Crystal record: PbSnZnTe3 (P3m1)

The starting structure is that of PbTe (Fm-3m), with 1/3 of the Pb replaced by Sn and 1/3 of the Pb replaced by Zn in one ordered arrangement.

We optimised the atoms and lattice with plane-wave rev-vdW-DF2 in VASP, keeping the symmetry.

Computing times, on virtual CPUs of a shared server
Method | k-points | One run
rev-vdW-DF2 (VASP) | 10×10×4 | 4.6 min on 1 CPU
One run is the wall time to compute the 6-atom cell from scratch, at fixed geometry with those k-points, plus any analysis of its bands, orbitals and charges, which differs between methods.

A machine-learned potential finds that this structure, once disturbed, distorts and gains at least 64 meV per atom. The density of states is a broadened average over interpolated bands, and can be 20% or more from the value at the Fermi level itself. The orbitals' densities at the program's own Fermi level add up to more than the rev-vdW-DF2 density of states. Two such values in three are over 10% too low, and some by half.

The crystal is trigonal (P3m1). Its primitive cell in extended XYZ format, in Å:
6
Lattice="4.3725 0 0 -2.1863 3.7867 0 0 0 10.959" pbc="T T T"
Zn 0 2.524 8.921
Sn 0 0 5.582
Te 0 0 10.721
Te 2.186 1.262 7.658
Te 0 2.524 3.827
Pb 2.186 1.262 1.648

Property | rev-vdW-DF2
Formation energy (eV/atom) | −0.268
Volume per atom (Å³) | 30.24
Density of states at E_F (states/eV per atom) | 0.13

It has no band gap in rev-vdW-DF2.